Relaxed structures from a DFT study of Ti on Be's site in BeO (P63mc)

They can include metastable forms and reference structures, such as a clean host or a free molecule. Learned potentials proposed many of the starting structures, and made any amorphous part.

A periodic cell (Be51O52Ti, charge -3, atomic moments summing to 0.9 μB), relaxed in r2SCAN:
104
Lattice="6.7271 6.991 0 -2.6908 9.3213 0 4.0363 2.3303 8.741" pbc="T T T"
Be 5.373 6.147 0.047
Be 0.133 10.882 0.011
Be 3.862 8.537 0.061
O 0.01 6.194 1.644
O 2.697 6.213 1.64
O 4.056 13.175 1.647
O 1.378 3.877 1.659
O 4.054 3.86 1.653
O 5.38 6.172 1.693
O -1.344 8.53 1.664
O 1.32 8.537 1.653
O 3.99 8.553 1.694
O 0.027 10.878 1.669
O 2.708 10.857 1.655
O 5.398 10.865 1.651
O 6.709 8.539 1.752
Be 2.714 3.097 2.21
Be 1.358 5.425 2.176
Be 4.041 5.428 2.178
Be -0.013 7.755 2.18
Be 2.671 7.762 2.196
Be 5.389 7.761 2.171
Be -1.373 10.098 2.156
Be 1.348 10.084 2.2
Be 4.052 10.089 2.194
Be 6.739 10.062 2.171
Be 2.719 12.408 2.176
Be 5.399 12.409 2.18
Be 4.045 14.74 2.177
O 1.365 5.421 3.817
O 4.043 5.458 3.789
O 0 7.737 3.819
O 8.078 7.746 3.828
O 2.695 7.759 3.817
O 5.378 7.76 3.839
O 1.352 10.077 3.829
O 4.058 10.081 3.826
O 6.74 10.092 3.835
O 2.741 12.395 3.784
O 5.415 12.404 3.818
O 4.05 14.74 3.824
O 2.729 3.107 3.856
Be 1.362 3.861 4.382
Be 4.127 3.912 4.376
Be 2.706 6.208 4.354
Be 5.399 6.209 4.379
Be 1.346 8.523 4.418
Be 4.04 8.527 4.371
Be 6.736 8.53 4.36
Be 0.004 10.853 4.39
Be 2.696 10.85 4.363
Be 5.393 10.861 4.376
Be 4.07 13.189 4.378
Be 6.757 13.181 4.39
Be 5.397 15.516 4.368
O 4.452 4.11 5.855
O 2.721 6.208 5.964
O 5.473 6.297 5.997
O 1.352 8.397 5.965
O 4.04 8.53 6.011
O 6.724 8.547 6.017
O 9.315 8.487 5.969
O 7.992 10.84 5.987
O 2.73 10.852 5.951
O 5.359 10.854 6.012
O 6.784 13.146 6.018
O 4.189 13.207 5.978
O 5.409 15.496 6.002
Be 4.045 5.465 6.522
Be 2.662 7.767 6.526
Be 2.747 12.38 6.54
Be 4.062 14.732 6.526
Be 6.785 14.729 6.529
Be 8.069 7.708 6.556
Be 5.398 7.779 6.557
Be 3.995 10.079 6.558
Be 6.684 10.086 6.557
Be 8.194 12.338 6.575
Be 5.444 12.415 6.558
Be 9.225 9.998 6.736
Be 1.292 10.823 6.808
O 4.111 5.714 8.146
O 3.125 12.335 8.125
Ti 3.922 3.698 8.225
O 6.755 5.418 8.2
O 8.025 7.643 8.204
O 2.682 7.76 8.197
O 5.416 7.806 8.211
O 3.994 10.043 8.201
O 6.569 10.107 8.207
O 5.504 12.42 8.219
O 8.114 12.408 8.237
O 6.737 14.705 8.207
O 8.032 16.961 8.229
O 8.866 9.84 8.301
Be 5.435 6.254 8.733
Be 4.032 8.531 8.716
Be 6.746 8.554 8.717
Be 2.597 10.934 8.727
Be 5.288 10.871 8.726
Be 6.787 13.186 8.739
Be 9.465 13.218 8.729
Be 5.394 15.484 8.727
Be 8.077 15.489 8.701

A periodic cell (Be51O52Ti, charge -3, atomic moments summing to 0.8 μB), relaxed in r2SCAN:
104
Lattice="6.7271 6.991 0 -2.6908 9.3213 0 4.0363 2.3303 8.741" pbc="T T T"
Be 5.509 6.303 0.033
Be 5.428 10.844 0.003
Be 1.375 13.159 0.002
Be 4.11 8.413 0.053
Be -1.835 8.789 0.105
O 1.374 3.867 1.648
O 0.001 6.169 1.64
Be 5.434 7.747 1.602
O 2.713 10.843 1.648
O 2.696 6.175 1.662
O -1.372 8.495 1.689
O 1.312 8.496 1.657
O 0.036 10.824 1.655
O 5.391 10.845 1.659
O 1.346 13.131 1.664
O 4.047 13.146 1.659
O 5.338 6.051 1.776
O 3.907 8.548 1.775
O 6.817 8.578 1.827
Be 1.355 5.417 2.15
Be -0.031 7.735 2.14
Be 2.697 3.049 2.166
Be 4.025 5.379 2.212
Be 2.671 7.728 2.212
Be 1.373 10.039 2.156
Be 4.049 10.042 2.209
Be -1.364 10.059 2.189
Be 6.735 10.059 2.192
Be 2.703 12.384 2.178
Be 5.391 12.386 2.172
Be 4.013 14.721 2.211
O 2.701 3.058 3.827
O 1.347 5.426 3.789
O 0.004 7.724 3.828
O 8.095 7.701 3.842
O 1.389 10.033 3.793
O 6.722 10.088 3.837
O 2.705 12.385 3.838
O 5.398 12.391 3.831
O 4.024 5.379 3.871
O 2.686 7.71 3.86
O 4.058 10.074 3.86
O 4.059 14.703 3.861
O 5.396 7.731 3.977
Be 1.313 3.878 4.29
Be 5.404 6.213 4.346
Be 6.72 8.496 4.342
Be 0.023 10.772 4.295
Be 4.06 3.847 4.371
Be 2.695 6.176 4.365
Be 1.359 8.484 4.359
Be 4.08 8.483 4.36
Be 2.715 10.819 4.372
Be 5.396 10.834 4.391
Be 4.06 13.169 4.371
Be 6.736 13.174 4.358
Be 5.393 15.494 4.378
O 8.022 10.913 5.856
O 6.776 17.728 5.868
O 4.061 3.848 6.027
O 2.703 6.181 5.995
O 5.444 6.176 6.01
O 1.365 8.467 5.989
O 4.048 8.494 6.035
O 6.787 8.533 6.037
O 2.711 10.813 5.994
O 5.401 10.841 6.026
O 4.086 13.167 5.995
O 6.746 13.174 6.004
O 5.411 15.487 6.029
Be 2.607 2.997 6.241
Be 4.087 5.482 6.527
Be 5.431 7.749 6.546
Be 1.367 10.026 6.534
Be 8.099 12.381 6.534
Be 2.713 7.73 6.564
Be 8.122 7.747 6.591
Be 4.056 10.044 6.608
Be 6.777 10.074 6.588
Be 2.777 12.342 6.566
Be 5.416 12.378 6.567
Be 4.069 14.715 6.561
Be 6.749 14.713 6.56
O 8.96 9.833 7.653
O 4.114 5.698 8.105
O 2.983 12.316 8.121
O 8.064 16.9 8.119
O 6.766 5.382 8.208
O 2.695 7.735 8.203
O 8.068 7.66 8.226
O 5.451 7.758 8.202
O 4.133 9.988 8.172
O 6.696 10.068 8.242
O 5.476 12.384 8.205
O 8.131 12.375 8.174
O 6.749 14.677 8.206
Ti 3.727 3.728 8.431
Be 5.439 6.228 8.723
Be 4.061 8.53 8.704
Be 6.778 8.519 8.731
Be 5.358 10.8 8.729
Be 4.117 13.14 8.736
Be 6.792 13.13 8.734
Be 8.093 15.473 8.73

A periodic cell (Be51O52Ti, charge +2), relaxed in HSE06:
104
Lattice="6.7271 6.991 0 -2.6908 9.3213 0 4.0363 2.3303 8.741" pbc="T T T"
Be 1.429 3.978 0.026
Be 5.325 6.096 0.027
Be 0.009 6.21 0.003
Be 2.688 6.225 0.005
Be -1.306 8.425 0.023
Be 1.335 8.536 0.004
Be 3.91 8.57 0.023
Be 0.128 10.887 0.027
Be 2.703 10.886 0.007
Be 5.307 10.978 0.023
Be 1.346 13.188 0.008
Be 4.019 13.213 0.006
O 0 6.213 1.648
O -1.345 8.542 1.646
O 1.341 8.545 1.649
O 4.031 8.546 1.645
O 5.384 10.884 1.646
O 1.349 3.886 1.653
O 4.031 3.877 1.661
O 2.693 6.216 1.654
O 5.37 6.212 1.653
O 6.726 8.544 1.692
O 0.004 10.871 1.653
O 2.699 10.877 1.654
O 4.03 13.212 1.654
Be 2.698 3.107 2.205
Be 4.019 5.425 2.199
Be 1.346 5.457 2.194
Be 5.304 7.729 2.24
Be 0.012 7.756 2.197
Be 2.673 7.766 2.195
Be -1.274 10.052 2.241
Be 1.366 10.089 2.194
Be 4.033 10.105 2.2
Be 6.725 10.184 2.239
Be 2.691 12.428 2.193
Be 5.379 12.449 2.195
Be 4.034 14.752 2.199
O 1.344 5.44 3.83
O -0.001 7.766 3.835
O 2.689 7.772 3.832
O 5.375 7.766 3.839
O 8.076 7.762 3.84
O 1.345 10.095 3.831
O 4.039 10.097 3.833
O 6.725 10.104 3.838
O 5.382 12.429 3.832
O 4.039 14.76 3.832
O 2.695 3.108 3.859
O 4.035 5.429 3.858
O 2.685 12.43 3.857
Be 4.038 3.882 4.342
Be 1.335 3.899 4.363
Be 2.676 6.227 4.355
Be 5.395 6.214 4.363
Be 1.341 8.542 4.37
Be 4.027 8.548 4.377
Be 6.726 8.546 4.373
Be 0.006 10.86 4.364
Be 2.691 10.859 4.355
Be 5.372 10.882 4.377
Be 4.05 13.21 4.355
Be 6.726 13.208 4.37
Be 5.386 15.524 4.379
O 2.68 6.228 6.006
O 5.396 6.222 6.008
O 1.341 8.549 6.021
O 4.037 8.54 6.021
O 6.729 8.549 6.015
O 9.411 8.53 6.01
O 2.69 10.858 6.007
O 5.374 10.877 6.021
O 8.056 10.884 6.008
O 4.052 13.208 6.007
O 6.732 13.208 6.021
O 5.379 15.529 6.024
O 4.035 3.883 6.149
Be 2.617 3.067 6.442
Be 4.036 5.52 6.442
Be 2.762 12.386 6.441
Be 8.057 7.75 6.546
Be 2.682 7.788 6.545
Be 5.389 7.784 6.545
Be 1.341 10.088 6.54
Be 4.044 10.083 6.545
Be 6.707 10.098 6.544
Be 5.403 12.427 6.546
Be 8.066 12.44 6.54
Be 4.047 14.758 6.542
Be 6.728 14.759 6.552
O 6.715 5.418 8.214
O 4.04 5.614 8.162
O 8.047 7.733 8.207
O 2.672 7.804 8.206
O 5.397 7.789 8.204
O 9.261 10.009 8.162
O 4.046 10.073 8.203
O 6.699 10.098 8.202
O 2.843 12.341 8.163
O 5.422 12.424 8.207
O 8.093 12.427 8.211
O 6.726 14.76 8.212
O 8.061 17.11 8.213
Ti 4.034 3.886 8.615

A periodic cell (Be51O52Ti, charge +1, net moment 1 μB), relaxed in HSE06:
104
Lattice="6.7271 6.991 0 -2.6908 9.3213 0 4.0363 2.3303 8.741" pbc="T T T"
Be 1.397 3.968 0.016
Be 5.308 6.111 0.021
Be 0.009 6.213 0.003
Be 2.685 6.222 0.006
Be -1.292 8.469 0.011
Be 1.333 8.54 0.003
Be 3.916 8.548 0.018
Be 0.11 10.868 0.017
Be 2.718 10.884 0.007
Be 5.352 10.968 0.01
Be 1.337 13.179 0.008
Be 4.023 13.222 0.007
O -1.345 8.543 1.645
O 5.384 10.883 1.646
O 1.349 3.884 1.657
O 4.033 3.876 1.662
O 0.001 6.215 1.65
O 2.693 6.215 1.659
O 5.368 6.207 1.658
O 1.341 8.546 1.651
O 4.026 8.546 1.651
O 6.719 8.54 1.745
O 0.004 10.873 1.657
O 2.699 10.88 1.657
O 4.031 13.211 1.655
Be 2.694 3.105 2.198
Be 1.344 5.445 2.191
Be 4.023 5.425 2.201
Be 0.005 7.764 2.192
Be 2.679 7.767 2.195
Be 5.349 7.753 2.229
Be -1.328 10.081 2.219
Be 1.355 10.093 2.19
Be 4.038 10.103 2.191
Be 6.722 10.122 2.217
Be 2.69 12.43 2.195
Be 5.384 12.439 2.19
Be 4.035 14.758 2.189
O 1.344 5.441 3.831
O 0 7.768 3.836
O 2.688 7.77 3.835
O 5.372 7.763 3.848
O 8.078 7.761 3.845
O 1.346 10.095 3.83
O 4.04 10.097 3.832
O 6.725 10.107 3.845
O 5.384 12.43 3.831
O 4.039 14.762 3.828
O 2.695 3.109 3.862
O 4.035 5.425 3.862
O 2.684 12.432 3.86
Be 1.333 3.896 4.362
Be 4.036 3.881 4.373
Be 2.68 6.223 4.36
Be 5.393 6.215 4.366
Be 1.342 8.545 4.368
Be 4.031 8.545 4.374
Be 6.727 8.547 4.368
Be 0.002 10.86 4.362
Be 2.692 10.861 4.357
Be 5.376 10.881 4.371
Be 4.049 13.212 4.356
Be 6.728 13.209 4.367
Be 5.385 15.53 4.373
O 2.679 6.237 6.003
O 5.403 6.227 6.003
O 4.037 8.542 6.02
O 9.406 8.524 6.004
O 1.339 8.554 6.019
O 6.73 8.55 6.018
O 2.694 10.853 6.002
O 5.374 10.879 6.018
O 8.051 10.885 6.004
O 4.063 13.209 5.998
O 6.739 13.21 6.018
O 5.381 15.525 6.02
O 4.033 3.882 6.176
Be 4.039 5.546 6.5
Be 8.056 7.744 6.549
Be 2.68 7.793 6.55
Be 5.392 7.784 6.55
Be 9.324 10.046 6.481
Be 1.339 10.099 6.544
Be 4.044 10.085 6.549
Be 6.705 10.099 6.548
Be 2.786 12.376 6.493
Be 5.409 12.43 6.549
Be 8.075 12.437 6.544
Be 4.045 14.755 6.546
Be 6.729 14.76 6.554
O 4.057 5.694 8.139
O 2.93 12.318 8.139
O 6.718 5.417 8.209
O 8.036 7.714 8.207
O 2.667 7.818 8.205
O 5.403 7.803 8.204
O 9.164 9.956 8.153
O 4.051 10.066 8.201
O 6.677 10.098 8.203
O 5.446 12.428 8.206
O 8.105 12.422 8.208
O 6.731 14.761 8.211
O 8.061 17.123 8.21
Ti 3.992 3.849 8.531

A periodic cell (Be51O52Ti, net moment 2 μB), relaxed in HSE06:
104
Lattice="6.7271 6.991 0 -2.6908 9.3213 0 4.0363 2.3303 8.741" pbc="T T T"
Be 1.371 3.969 0.002
Be 5.301 6.147 0.003
Be 2.688 6.223 0
Be -1.285 8.48 0
Be 3.946 8.525 -0.001
Be 0.095 10.841 0.003
Be 2.727 10.877 0.004
Be 5.362 10.975 0.001
Be 1.327 13.173 0.005
Be 4.016 13.236 0.005
O -1.344 8.543 1.649
O 4.031 8.546 1.649
O 1.348 3.887 1.655
O 4.03 3.874 1.66
O 0 6.213 1.65
O 2.694 6.216 1.657
O 5.368 6.21 1.656
O 1.341 8.545 1.651
O 0.006 10.87 1.656
O 2.7 10.879 1.657
O 5.384 10.885 1.65
O 4.027 13.213 1.657
O 6.725 8.545 1.843
Be 2.689 3.103 2.194
Be 1.344 5.442 2.188
Be 4.029 5.428 2.197
Be 0.001 7.766 2.188
Be 2.687 7.769 2.188
Be 5.373 7.766 2.224
Be -1.343 10.094 2.224
Be 1.352 10.094 2.186
Be 4.044 10.099 2.184
Be 6.726 10.105 2.224
Be 2.687 12.43 2.194
Be 5.381 12.436 2.186
Be 4.033 14.765 2.183
O 1.346 5.442 3.829
O 0 7.764 3.836
O 2.686 7.773 3.832
O 1.349 10.096 3.828
O 4.042 10.095 3.831
O 5.381 12.432 3.83
O 4.037 14.763 3.828
O 2.693 3.107 3.856
O 4.034 5.423 3.856
O 5.363 7.759 3.863
O 8.087 7.753 3.864
O 6.723 10.12 3.864
O 2.684 12.431 3.853
Be 1.337 3.895 4.37
Be 4.033 3.879 4.404
Be 2.684 6.222 4.359
Be 5.386 6.215 4.37
Be 1.341 8.546 4.365
Be 4.032 8.541 4.375
Be 6.727 8.547 4.362
Be 0.002 10.862 4.37
Be 2.693 10.863 4.358
Be 5.376 10.882 4.375
Be 4.043 13.212 4.357
Be 6.729 13.206 4.365
Be 5.383 15.528 4.376
O 2.673 6.239 5.994
O 5.405 6.226 6.001
O 4.034 8.54 6.021
O 9.409 8.519 6.001
O 1.334 8.553 6.015
O 6.731 8.55 6.018
O 2.692 10.847 5.994
O 5.37 10.88 6.022
O 8.05 10.891 6.002
O 4.065 13.209 5.992
O 6.739 13.21 6.014
O 5.378 15.518 6.022
O 4.035 3.884 6.132
Be 4.036 5.54 6.527
Be 9.329 10.047 6.529
Be 1.338 10.104 6.548
Be 6.71 10.101 6.549
Be 2.779 12.377 6.522
Be 8.081 12.434 6.548
Be 8.059 7.744 6.55
Be 2.675 7.79 6.552
Be 5.392 7.78 6.55
Be 4.04 10.084 6.553
Be 5.407 12.431 6.553
Be 4.034 14.747 6.551
Be 6.726 14.758 6.557
O 4.036 5.782 8.118
O 9.116 9.924 8.12
O 2.991 12.256 8.114
O 6.706 5.407 8.209
O 8.029 7.699 8.205
O 2.652 7.838 8.204
O 5.41 7.814 8.202
O 4.06 10.051 8.2
O 6.671 10.098 8.2
O 5.461 12.427 8.205
O 8.107 12.426 8.205
O 6.727 14.759 8.211
O 8.058 17.122 8.207
Ti 4.036 3.882 8.543
Be 4.044 8.543 8.739
Be 5.374 10.868 8.739

A periodic cell (Be51O52Ti, charge -1, net moment 3 μB), relaxed in HSE06:
104
Lattice="6.7271 6.991 0 -2.6908 9.3213 0 4.0363 2.3303 8.741" pbc="T T T"
Be 1.372 3.955 0.001
Be 5.406 6.227 0.012
Be -1.406 8.577 0.007
Be 2.733 10.874 0.005
Be 1.342 13.193 0.002
O 4.027 8.547 1.648
O 1.354 3.893 1.661
O 4.034 3.872 1.663
O 0.001 6.209 1.652
O 2.695 6.218 1.661
O 5.361 6.197 1.688
O -1.338 8.53 1.679
O 1.337 8.544 1.655
O 0.01 10.873 1.656
O 2.703 10.877 1.661
O 5.384 10.886 1.653
O 4.03 13.205 1.659
O 6.726 8.572 1.879
Be 2.691 3.102 2.19
Be 1.347 5.444 2.183
Be 4.032 5.427 2.197
Be -0.004 7.765 2.184
Be 2.689 7.77 2.183
Be 5.392 7.767 2.203
Be -1.36 10.094 2.2
Be 1.348 10.093 2.182
Be 4.048 10.095 2.182
Be 6.727 10.11 2.224
Be 2.689 12.43 2.194
Be 5.382 12.434 2.183
Be 4.033 14.768 2.182
O 1.347 5.447 3.828
O 0.002 7.761 3.838
O 2.69 7.77 3.831
O 1.349 10.092 3.823
O 4.042 10.095 3.832
O 5.383 12.432 3.83
O 4.038 14.763 3.832
O 2.69 3.106 3.853
O 4.031 5.423 3.861
O 5.362 7.76 3.869
O 8.086 7.755 3.862
O 6.721 10.127 3.873
O 2.685 12.43 3.852
Be 1.334 3.899 4.368
Be 4.031 3.879 4.413
Be 2.687 6.22 4.364
Be 5.385 6.216 4.371
Be 1.343 8.54 4.362
Be 4.035 8.541 4.379
Be 6.728 8.548 4.362
Be -0.001 10.859 4.367
Be 2.691 10.863 4.359
Be 5.374 10.883 4.381
Be 4.046 13.216 4.356
Be 6.729 13.206 4.366
Be 5.385 15.533 4.374
O 2.679 6.234 5.996
O 5.407 6.227 6.004
O 1.338 8.537 5.999
O 4.033 8.541 6.026
O 9.411 8.516 5.99
O 6.733 8.554 6.025
O 2.689 10.847 5.985
O 5.358 10.884 6.025
O 8.039 10.899 5.987
O 4.073 13.219 5.977
O 6.739 13.207 6.012
O 5.386 15.523 6.021
O 4.034 3.885 6.111
Be 9.317 10.045 6.53
Be 1.337 10.09 6.545
Be 2.784 12.383 6.529
Be 4.043 5.525 6.552
Be 2.679 7.782 6.558
Be 5.393 7.781 6.561
Be 8.07 7.75 6.572
Be 4.023 10.089 6.58
Be 6.701 10.106 6.556
Be 5.402 12.435 6.561
Be 8.084 12.432 6.551
Be 4.041 14.753 6.551
Be 6.729 14.755 6.556
O 4.052 5.778 8.127
O 9.022 9.931 8.076
O 3.071 12.284 8.076
O 6.729 5.426 8.204
O 8.045 7.706 8.212
O 2.658 7.814 8.205
O 5.415 7.815 8.207
O 4.03 10.054 8.212
O 6.636 10.104 8.203
O 5.48 12.433 8.208
O 8.107 12.429 8.203
O 6.726 14.741 8.208
O 8.05 17.024 8.164
Ti 4.022 3.775 8.535
Be 4.037 8.551 8.735
Be 6.739 8.554 8.738
Be 5.338 10.869 8.735
Be 7.961 10.86 8.733
Be 4.139 13.192 8.736
Be 9.422 13.282 8.74
Be 8.055 15.539 8.736

A periodic cell (Be51O52Ti, charge -2, net moment 4 μB), relaxed in HSE06:
104
Lattice="6.7271 6.991 0 -2.6908 9.3213 0 4.0363 2.3303 8.741" pbc="T T T"
Be 1.338 3.756 0.011
Be 5.465 6.299 0.011
Be -1.421 8.576 0
Be -0.07 10.922 0.005
O 4.017 8.549 1.645
O 5.377 10.891 1.647
O 1.355 3.898 1.694
O 4.038 3.881 1.653
O 0.006 6.197 1.651
O 2.697 6.217 1.655
O 5.36 6.206 1.691
O -1.32 8.503 1.69
O 1.343 8.538 1.651
O 0.051 10.874 1.696
O 2.71 10.88 1.659
O 4.028 13.211 1.651
O 6.662 8.583 1.96
Be -1.376 10.115 2.127
Be 2.691 3.098 2.19
Be 1.351 5.438 2.174
Be 4.032 5.428 2.184
Be 0.006 7.754 2.178
Be 2.687 7.769 2.17
Be 5.362 7.764 2.229
Be 1.357 10.09 2.176
Be 4.051 10.095 2.174
Be 6.725 10.116 2.23
Be 2.688 12.433 2.18
Be 5.382 12.434 2.171
Be 4.038 14.777 2.177
O 1.344 5.451 3.826
O 0.008 7.757 3.834
O 2.691 7.771 3.823
O 1.354 10.082 3.822
O 4.049 10.09 3.824
O 2.688 12.428 3.837
O 5.384 12.432 3.819
O 4.037 14.768 3.825
O 2.694 3.112 3.855
O 4.027 5.423 3.852
O 5.344 7.752 3.89
O 8.087 7.76 3.86
O 6.718 10.14 3.89
Be 2.694 10.85 4.338
Be 4.052 13.222 4.338
Be 1.336 3.903 4.37
Be 4.033 3.879 4.4
Be 2.68 6.221 4.355
Be 5.38 6.211 4.375
Be 1.345 8.536 4.358
Be 4.031 8.539 4.39
Be 6.728 8.546 4.351
Be -0.002 10.862 4.357
Be 5.373 10.886 4.389
Be 6.726 13.206 4.367
Be 5.391 15.546 4.358
O 2.688 10.821 5.943
O 4.08 13.231 5.944
O 2.662 6.232 5.975
O 5.403 6.217 5.998
O 1.34 8.531 5.992
O 4.033 8.532 6.03
O 9.42 8.533 5.988
O 6.731 8.553 6.022
O 5.355 10.884 6.029
O 8.04 10.904 5.989
O 6.725 13.21 6.01
O 5.401 15.543 6
O 4.043 3.88 6.08
Be 4.028 5.51 6.54
Be 1.34 10.087 6.527
Be 9.346 10.075 6.539
Be 2.793 12.368 6.462
Be 8.067 12.438 6.549
Be 4.059 14.764 6.534
Be 2.68 7.774 6.56
Be 5.396 7.761 6.583
Be 8.08 7.77 6.571
Be 4.021 10.084 6.59
Be 6.704 10.104 6.561
Be 5.382 12.439 6.586
Be 6.727 14.76 6.551
O 3.112 12.184 7.952
O 6.811 5.467 8.148
O 3.962 5.77 8.079
O 9.087 10.008 8.081
O 8.055 17.023 8.143
O 8.074 7.743 8.206
O 2.647 7.818 8.201
O 5.42 7.769 8.212
O 4.049 10.015 8.215
O 6.648 10.102 8.201
O 5.468 12.436 8.215
O 8.072 12.445 8.196
O 6.739 14.754 8.2
Ti 4.19 3.798 8.65
Be 4.058 8.515 8.728
Be 6.736 8.535 8.722
Be 5.334 10.879 8.723
Be 7.981 10.873 8.718
Be 6.738 13.209 8.738
Be 9.388 13.276 8.722
Be 8.058 15.547 8.726
Be 5.4 15.55 8.721

A periodic cell (Be51O52Ti, charge -3, net moment 1 μB), relaxed in HSE06:
104
Lattice="6.7271 6.991 0 -2.6908 9.3213 0 4.0363 2.3303 8.741" pbc="T T T"
Be 1.336 3.949 0.031
Be 5.31 6.196 0.025
Be 3.947 8.554 0.021
Be 5.344 10.96 0.025
Be -1.25 8.429 0.112
Be 0.15 10.821 0.098
O 4.039 3.891 1.622
O 2.682 6.232 1.615
O 2.706 10.864 1.635
O 4.041 13.207 1.633
O 1.342 3.904 1.662
O 0.011 6.193 1.651
O 5.389 6.22 1.658
O 1.338 8.539 1.653
O 4.014 8.56 1.679
O 0.068 10.877 1.724
O 5.362 10.888 1.684
O -1.333 8.471 1.751
O 6.739 8.547 1.79
Be 2.676 3.098 2.143
Be 4.035 5.472 2.122
Be 2.708 12.419 2.129
Be 1.353 5.44 2.192
Be 0.014 7.741 2.23
Be 2.685 7.772 2.196
Be 5.393 7.783 2.199
Be -1.328 10.081 2.2
Be 1.371 10.086 2.22
Be 4.038 10.101 2.2
Be 6.724 10.092 2.204
Be 5.381 12.431 2.19
Be 4.033 14.744 2.212
O 2.633 3.079 3.723
O 4.036 5.503 3.704
O 2.71 12.411 3.731
O 1.359 5.439 3.826
O 0.019 7.74 3.84
O 2.702 7.765 3.823
O 5.381 7.771 3.848
O 8.084 7.753 3.844
O 1.362 10.08 3.837
O 4.049 10.092 3.831
O 5.394 12.426 3.822
O 4.029 14.751 3.835
O 6.723 10.113 3.856
Be 3.998 3.906 4.074
Be 1.359 3.881 4.38
Be 2.709 6.211 4.378
Be 5.386 6.208 4.365
Be 1.356 8.53 4.439
Be 4.037 8.537 4.382
Be 6.742 8.539 4.368
Be 0.01 10.866 4.367
Be 2.692 10.868 4.367
Be 5.382 10.877 4.384
Be 4.036 13.204 4.361
Be 6.738 13.201 4.392
Be 5.396 15.526 4.429
O 3.891 3.976 5.54
O 2.74 10.872 5.945
O 4.058 13.158 5.943
O 2.697 6.198 6.003
O 5.366 6.231 5.976
O 1.377 8.413 5.99
O 4.05 8.533 6.014
O 6.737 8.546 6.013
O 9.402 8.583 5.975
O 5.381 10.862 6.02
O 8.05 10.891 6.004
O 6.725 13.177 6.014
O 5.496 15.586 5.986
Be 2.392 12.606 6.394
Be 2.847 3.133 6.52
Be 4.092 5.299 6.517
Be 5.398 7.743 6.532
Be 8.115 7.737 6.516
Be 2.674 7.752 6.535
Be 4.011 10.1 6.541
Be 6.744 10.102 6.543
Be 5.365 12.435 6.536
Be 8.098 12.422 6.534
Be 6.749 14.79 6.507
Be 6.143 5.035 6.795
Be 1.396 10.815 6.793
O 8.047 7.722 8.2
O 2.655 7.827 8.213
O 5.419 7.786 8.193
O 4.069 10.003 8.205
O 6.667 10.106 8.201
O 5.487 12.428 8.199
O 8.091 12.441 8.212
O 6.731 14.765 8.204
Ti 4.182 3.802 8.344
O 6.699 5.389 8.286
O 3.992 5.763 8.264
O 9.11 9.985 8.257
O 8.072 17.144 8.281
O 3.11 12.174 8.505
Be 4.05 8.505 8.722
Be 6.728 8.559 8.704
Be 5.356 10.87 8.724
Be 6.77 13.215 8.715
Be 5.364 15.511 8.684
Be 8.057 15.579 8.696

A periodic cell (Be51O52Ti, charge -4), relaxed in HSE06:
104
Lattice="6.7271 6.991 0 -2.6908 9.3213 0 4.0363 2.3303 8.741" pbc="T T T"
Be 1.368 3.98 0.076
Be 5.312 6.151 0.077
Be -1.287 8.467 0.097
Be 3.937 8.533 0.097
Be 0.098 10.825 0.078
Be 5.356 10.981 0.097
O 4.041 3.882 1.618
O 0.007 6.199 1.647
O 2.686 6.249 1.612
O 1.326 8.542 1.647
O 2.694 10.854 1.611
O 4.053 13.209 1.609
O 1.378 3.936 1.705
O 5.399 6.171 1.707
O -1.341 8.48 1.736
O 3.981 8.574 1.74
O 0.052 10.871 1.705
O 5.33 10.91 1.74
O 6.73 8.553 1.771
Be 2.674 3.093 2.135
Be 4.028 5.471 2.12
Be 2.73 12.403 2.082
Be 1.355 5.461 2.208
Be 0.004 7.749 2.224
Be 2.669 7.78 2.214
Be 5.386 7.775 2.177
Be -1.349 10.089 2.182
Be 1.361 10.09 2.204
Be 4.016 10.111 2.229
Be 6.722 10.104 2.178
Be 5.377 12.444 2.211
Be 4.039 14.731 2.223
O 2.633 3.077 3.703
O 4.02 5.503 3.687
O 2.755 12.382 3.663
O 1.347 5.456 3.826
O 0.011 7.761 3.824
O 2.688 7.771 3.829
O 5.376 7.772 3.841
O 8.072 7.761 3.827
O 1.356 10.088 3.826
O 6.714 10.116 3.84
O 5.385 12.434 3.828
O 4.034 14.743 3.842
O 4.036 10.093 3.855
Be 4.041 3.879 3.953
Be 1.344 3.897 4.361
Be 2.689 6.214 4.372
Be 5.382 6.21 4.36
Be 1.342 8.531 4.443
Be 4.032 8.536 4.386
Be 6.734 8.547 4.363
Be -0.001 10.872 4.359
Be 2.683 10.871 4.371
Be 5.381 10.886 4.386
Be 4.03 13.2 4.37
Be 6.722 13.219 4.442
Be 5.394 15.536 4.435
O 4.06 3.882 5.4
O 2.756 6.205 5.961
O 5.373 6.242 5.955
O 1.373 8.401 5.986
O 4.045 8.539 6.017
O 6.728 8.56 6.01
O 9.397 8.602 5.953
O 2.72 10.87 5.961
O 5.369 10.87 6.017
O 8.056 10.858 5.954
O 3.998 13.15 5.962
O 6.59 13.252 5.984
O 5.493 15.627 5.983
Be 2.961 3.249 6.378
Be 4.037 5.142 6.387
Be 2.447 12.58 6.402
Be 2.666 7.728 6.525
Be 5.393 7.74 6.527
Be 8.119 7.765 6.511
Be 4.004 10.103 6.539
Be 6.751 10.127 6.529
Be 5.364 12.467 6.521
Be 6.729 14.757 6.479
Be 6.084 5.067 6.795
Be 1.346 10.845 6.794
Be 8.729 12.048 6.801
O 8.043 7.71 8.204
O 2.655 7.823 8.209
O 5.428 7.811 8.193
O 4.046 10.032 8.209
O 6.664 10.126 8.199
O 5.448 12.426 8.203
O 6.729 14.755 8.205
Ti 4.035 3.883 8.271
O 6.69 5.396 8.279
O 8.128 12.414 8.28
O 8.06 17.14 8.271
O 4.03 5.803 8.494
O 9.094 9.925 8.501
O 2.998 12.235 8.482
Be 4.045 8.514 8.715
Be 6.74 8.577 8.695
Be 5.348 10.878 8.716
Be 6.77 13.194 8.669
Be 5.362 15.498 8.663
Be 8.057 15.576 8.67
